Relaxed structures: TiNi6Ga

Shear strain was applied to TiNi6Ga between [100] and [001]. The strain is the decrease of the right angle between them, in hundredths of a radian. Only the atoms relaxed in the strained cells.

TiNi6Ga (P4/mmm), relaxed in HSE12s:
{"group": "P4/mmm", "cell": {"a": 3.558, "c": 7.007}, "sites": [["Ga", "1b", 0, 0, 0.5], ["Ni", "1c", 0.5, 0.5, 0], ["Ni", "1d", 0.5, 0.5, 0.5], ["Ni", "4i", 0, 0.5, 0.2507], ["Ti", "1a", 0, 0, 0]]}

TiNi6Ga (P4/mmm), +1.8% shear strain between [100] and [001], relaxed in r2SCAN:
{"group": "P2/m", "cell": {"a": 3.568, "b": 3.567, "c": 7.041, "beta": 91.03}, "sites": [["Ga", "1c", 0, 0, 0.5], ["Ni", "1e", 0.5, 0.5, 0], ["Ni", "1h", 0.5, 0.5, 0.5], ["Ni", "2m", 0.4995, 0, 0.7479], ["Ni", "2n", 0.0004, 0.5, 0.2521], ["Ti", "1a", 0, 0, 0]]}

TiNi6Ga (P4/mmm), +1.8% shear strain between [100] and [001], relaxed in PBEsol:
{"group": "P2/m", "cell": {"a": 3.555, "b": 3.555, "c": 7.028, "beta": 91.03}, "sites": [["Ga", "1c", 0, 0, 0.5], ["Ni", "1e", 0.5, 0.5, 0], ["Ni", "1h", 0.5, 0.5, 0.5], ["Ni", "2m", 0.4993, 0, 0.7486], ["Ni", "2n", 0.0005, 0.5, 0.2514], ["Ti", "1a", 0, 0, 0]]}

TiNi6Ga (P4/mmm), +1.8% shear strain between [100] and [001], relaxed in HSE06:
{"group": "P2/m", "cell": {"a": 3.569, "b": 3.569, "c": 7.032, "beta": 91.03}, "sites": [["Ga", "1c", 0, 0, 0.5], ["Ni", "1e", 0.5, 0.5, 0], ["Ni", "1h", 0.5, 0.5, 0.5], ["Ni", "2m", 0.4995, 0, 0.749], ["Ni", "2n", 0.0005, 0.5, 0.251], ["Ti", "1a", 0, 0, 0]]}

TiNi6Ga (P4/mmm), +1.8% shear strain between [100] and [001], relaxed in HSE12s:
{"group": "P2/m", "cell": {"a": 3.558, "b": 3.558, "c": 7.007, "beta": 91.03}, "sites": [["Ga", "1c", 0, 0, 0.5], ["Ni", "1e", 0.5, 0.5, 0], ["Ni", "1h", 0.5, 0.5, 0.5], ["Ni", "2m", 0.4996, 0, 0.7493], ["Ni", "2n", 0.0005, 0.5, 0.2508], ["Ti", "1a", 0, 0, 0]]}

TiNi6Ga (P4/mmm), +3.6% shear strain between [100] and [001], relaxed in r2SCAN:
{"group": "P2/m", "cell": {"a": 3.568, "b": 3.567, "c": 7.041, "beta": 92.06}, "sites": [["Ga", "1c", 0, 0, 0.5], ["Ni", "1e", 0.5, 0.5, 0], ["Ni", "1h", 0.5, 0.5, 0.5], ["Ni", "2m", 0.4989, 0, 0.748], ["Ni", "2n", 0.0007, 0.5, 0.2521], ["Ti", "1a", 0, 0, 0]]}

TiNi6Ga (P4/mmm), +3.6% shear strain between [100] and [001], relaxed in PBEsol:
{"group": "P2/m", "cell": {"a": 3.556, "b": 3.555, "c": 7.029, "beta": 92.06}, "sites": [["Ga", "1c", 0, 0, 0.5], ["Ni", "1e", 0.5, 0.5, 0], ["Ni", "1h", 0.5, 0.5, 0.5], ["Ni", "2m", 0.4986, 0, 0.7487], ["Ni", "2n", 0.001, 0.5, 0.2514], ["Ti", "1a", 0, 0, 0]]}

TiNi6Ga (P4/mmm), +3.6% shear strain between [100] and [001], relaxed in HSE06:
{"group": "P2/m", "cell": {"a": 3.57, "b": 3.569, "c": 7.033, "beta": 92.06}, "sites": [["Ga", "1c", 0, 0, 0.5], ["Ni", "1e", 0.5, 0.5, 0], ["Ni", "1h", 0.5, 0.5, 0.5], ["Ni", "2m", 0.4991, 0, 0.7491], ["Ni", "2n", 0.0009, 0.5, 0.251], ["Ti", "1a", 0, 0, 0]]}

TiNi6Ga (P4/mmm), +3.6% shear strain between [100] and [001], relaxed in HSE12s:
{"group": "P2/m", "cell": {"a": 3.558, "b": 3.558, "c": 7.008, "beta": 92.06}, "sites": [["Ga", "1c", 0, 0, 0.5], ["Ni", "1e", 0.5, 0.5, 0], ["Ni", "1h", 0.5, 0.5, 0.5], ["Ni", "2m", 0.4991, 0, 0.7495], ["Ni", "2n", 0.001, 0.5, 0.2508], ["Ti", "1a", 0, 0, 0]]}

TiNi6Ga (P4/mmm), +5.4% shear strain between [100] and [001], relaxed in r2SCAN:
{"group": "P2/m", "cell": {"a": 3.569, "b": 3.567, "c": 7.043, "beta": 93.09}, "sites": [["Ga", "1c", 0, 0, 0.5], ["Ni", "1e", 0.5, 0.5, 0], ["Ni", "1h", 0.5, 0.5, 0.5], ["Ni", "2m", 0.4984, 0, 0.7481], ["Ni", "2n", 0.0011, 0.5, 0.2521], ["Ti", "1a", 0, 0, 0]]}

TiNi6Ga (P4/mmm), +5.4% shear strain between [100] and [001], relaxed in PBEsol:
{"group": "P2/m", "cell": {"a": 3.557, "b": 3.555, "c": 7.031, "beta": 93.09}, "sites": [["Ga", "1c", 0, 0, 0.5], ["Ni", "1e", 0.5, 0.5, 0], ["Ni", "1h", 0.5, 0.5, 0.5], ["Ni", "2m", 0.4979, 0, 0.7488], ["Ni", "2n", 0.0015, 0.5, 0.2514], ["Ti", "1a", 0, 0, 0]]}

TiNi6Ga (P4/mmm), +5.4% shear strain between [100] and [001], relaxed in HSE06:
{"group": "P2/m", "cell": {"a": 3.571, "b": 3.569, "c": 7.034, "beta": 93.09}, "sites": [["Ga", "1c", 0, 0, 0.5], ["Ni", "1e", 0.5, 0.5, 0], ["Ni", "1h", 0.5, 0.5, 0.5], ["Ni", "2m", 0.4987, 0, 0.7492], ["Ni", "2n", 0.0014, 0.5, 0.2511], ["Ti", "1a", 0, 0, 0]]}

TiNi6Ga (P4/mmm), +5.4% shear strain between [100] and [001], relaxed in HSE12s:
{"group": "P2/m", "cell": {"a": 3.559, "b": 3.558, "c": 7.01, "beta": 93.09}, "sites": [["Ga", "1c", 0, 0, 0.5], ["Ni", "1e", 0.5, 0.5, 0], ["Ni", "1h", 0.5, 0.5, 0.5], ["Ni", "2m", 0.4988, 0, 0.7497], ["Ni", "2n", 0.0015, 0.5, 0.2509], ["Ti", "1a", 0, 0, 0]]}
